Relaxed structures: Ga2AlSb3

Films of Ga2AlSb3 with (11-20) faces were cut to different thicknesses. Each has the bulk's composition, and bare surfaces. Indices refer to the conventional cell of the ordered crystal (P3m1). On the cubic axes of the simpler crystal in which Al and Ga aren't told apart, (11-20) is of the type {110}. The in-plane lattice was held at the bulk's, and all atoms relaxed.

The (11-20) surface of Ga2AlSb3 (P3m1), 4.4 Å film, relaxed in PBE (VASP):
12
Lattice="10.7659 0 0 0 7.6216 0 0 0 15.2002" pbc="T T F"
Sb 4.624 1.069 6.209
Sb 8.216 3.602 6.2
Sb 1.033 6.172 6.206
Al 7.032 1.469 7.331
Ga 10.63 4.02 7.293
Ga 3.454 6.534 7.295
Ga 10.63 0.209 7.908
Ga 3.454 2.723 7.905
Al 7.032 5.28 7.869
Sb 1.033 2.361 8.994
Sb 4.624 4.88 8.991
Sb 8.216 7.413 9

The (11-20) surface of Ga2AlSb3 (P3m1), 6.6 Å film, relaxed in PBE (VASP):
18
Lattice="10.7659 0 0 0 7.6216 0 0 0 17.4003" pbc="T T F"
Sb 4.463 1.308 6.235
Sb 8.053 3.838 6.236
Sb 0.872 6.381 6.242
Ga 10.626 4.004 6.95
Ga 3.452 6.55 6.932
Al 7.028 1.48 6.983
Sb 1.05 2.341 8.7
Ga 3.784 2.292 8.7
Al 7.356 4.798 8.7
Sb 4.628 4.89 8.7
Ga 0.185 7.371 8.7
Sb 8.211 7.403 8.7
Al 7.028 1.48 10.417
Ga 10.626 4.004 10.451
Ga 3.452 6.55 10.468
Sb 4.463 1.308 11.165
Sb 8.053 3.838 11.165
Sb 0.872 6.381 11.158

The (11-20) surface of Ga2AlSb3 (P3m1), 8.8 Å film, relaxed in PBE (VASP):
24
Lattice="10.7659 0 0 0 7.6216 0 0 0 19.6005" pbc="T T F"
Sb 4.457 1.309 6.209
Sb 8.06 3.829 6.189
Sb 0.87 6.38 6.209
Ga 10.59 4.06 7.041
Ga 3.41 6.605 7.026
Al 6.984 1.541 7.078
Ga 3.696 2.403 8.571
Al 7.292 4.908 8.552
Ga 0.108 7.478 8.57
Sb 0.996 2.408 8.777
Sb 4.584 4.956 8.767
Sb 8.165 7.473 8.777
Sb 4.584 1.145 10.834
Sb 8.165 3.662 10.823
Sb 0.996 6.219 10.823
Al 7.292 1.097 11.049
Ga 0.108 3.667 11.03
Ga 3.696 6.214 11.029
Al 6.984 5.352 12.522
Ga 10.59 0.249 12.559
Ga 3.41 2.794 12.575
Sb 8.06 0.019 13.411
Sb 0.87 2.57 13.392
Sb 4.457 5.12 13.392
